Relaxed structures: MoRh2Co

Films of MoRh2Co with (100) faces were cut to different thicknesses. Each has the bulk's composition, and bare surfaces. Indices refer to the conventional cell of the ordered crystal (I4/mmm). On the tetragonal axes of the simpler crystal in which Co and Mo aren't told apart, (100) is of the type {110}. The in-plane lattice was held at the bulk's, and all atoms relaxed.

MoRh2Co (I4/mmm), spin-polarized, relaxed in PBEsol:
{"group": "I4/mmm", "cell": {"a": 3.76, "c": 7.441}, "sites": [["Co", "2b", 0, 0, 0.5], ["Mo", "2a", 0, 0, 0], ["Rh", "4d", 0, 0.5, 0.25]]}

The (100) surface of MoRh2Co (I4/mmm), 3.8 Å film, spin-polarized, relaxed in r2SCAN:
8
Lattice="3.8001 0 0 0 7.4709 0 0 0 14.8803" pbc="T T F"
Co 1.9 0 6.516
Rh 0 1.972 6.51
Rh 0 5.499 6.51
Mo 1.9 3.735 6.719
Mo 0 0 8.161
Rh 1.9 1.763 8.37
Co 0 3.735 8.365
Rh 1.9 5.708 8.37

The (100) surface of MoRh2Co (I4/mmm), 3.8 Å film, spin-polarized, relaxed in PBEsol:
8
Lattice="3.7598 0 0 0 7.441 0 0 0 14.8803" pbc="T T F"
Rh 0 1.804 6.52
Rh 0 5.637 6.52
Mo 1.88 3.721 6.662
Co 1.88 0 6.858
Co 0 3.721 8.022
Mo 0 0 8.218
Rh 1.88 1.916 8.36
Rh 1.88 5.525 8.36

The (100) surface of MoRh2Co (I4/mmm), 5.6 Å film, spin-polarized, relaxed in r2SCAN:
12
Lattice="3.8001 0 0 0 7.4709 0 0 0 16.7605" pbc="T T F"
Co 1.9 0 6.51
Rh 0 1.934 6.508
Rh 0 5.537 6.508
Mo 1.9 3.735 6.588
Mo 0 0 8.38
Rh 1.9 1.907 8.38
Co 0 3.735 8.38
Rh 1.9 5.564 8.38
Mo 1.9 3.735 10.173
Co 1.9 0 10.25
Rh 0 1.934 10.252
Rh 0 5.537 10.252

The (100) surface of MoRh2Co (I4/mmm), 5.6 Å film, spin-polarized, relaxed in PBEsol:
12
Lattice="3.7598 0 0 0 7.441 0 0 0 16.7605" pbc="T T F"
Rh 0 1.928 6.524
Rh 0 5.513 6.524
Co 1.88 0 6.642
Mo 1.88 3.721 6.59
Mo 0 0 8.38
Rh 1.88 1.905 8.38
Co 0 3.721 8.38
Rh 1.88 5.536 8.38
Co 1.88 0 10.118
Rh 0 1.928 10.236
Mo 1.88 3.721 10.17
Rh 0 5.513 10.236

The (100) surface of MoRh2Co (I4/mmm), 7.5 Å film, spin-polarized, relaxed in r2SCAN:
16
Lattice="3.8001 0 0 0 7.4709 0 0 0 18.6408" pbc="T T F"
Co 1.9 0 6.491
Rh 0 1.928 6.509
Rh 0 5.543 6.509
Mo 1.9 3.735 6.63
Mo 0 0 8.336
Co 0 3.735 8.321
Rh 1.9 1.882 8.371
Rh 1.9 5.589 8.371
Co 1.9 0 10.319
Rh 0 1.854 10.27
Mo 1.9 3.735 10.305
Rh 0 5.617 10.27
Mo 0 0 12.011
Rh 1.9 1.807 12.132
Rh 1.9 5.664 12.132
Co 0 3.735 12.15

The (100) surface of MoRh2Co (I4/mmm), 7.5 Å film, spin-polarized, relaxed in PBEsol:
16
Lattice="3.7598 0 0 0 7.441 0 0 0 18.6408" pbc="T T F"
Rh 0 1.875 6.531
Rh 0 5.566 6.531
Co 1.88 0 6.652
Mo 1.88 3.721 6.665
Co 0 3.721 8.218
Mo 0 0 8.325
Rh 1.88 1.892 8.387
Rh 1.88 5.549 8.387
Rh 0 1.829 10.254
Mo 1.88 3.721 10.316
Rh 0 5.612 10.254
Co 1.88 0 10.422
Mo 0 0 11.976
Co 0 3.721 11.989
Rh 1.88 1.845 12.109
Rh 1.88 5.596 12.109
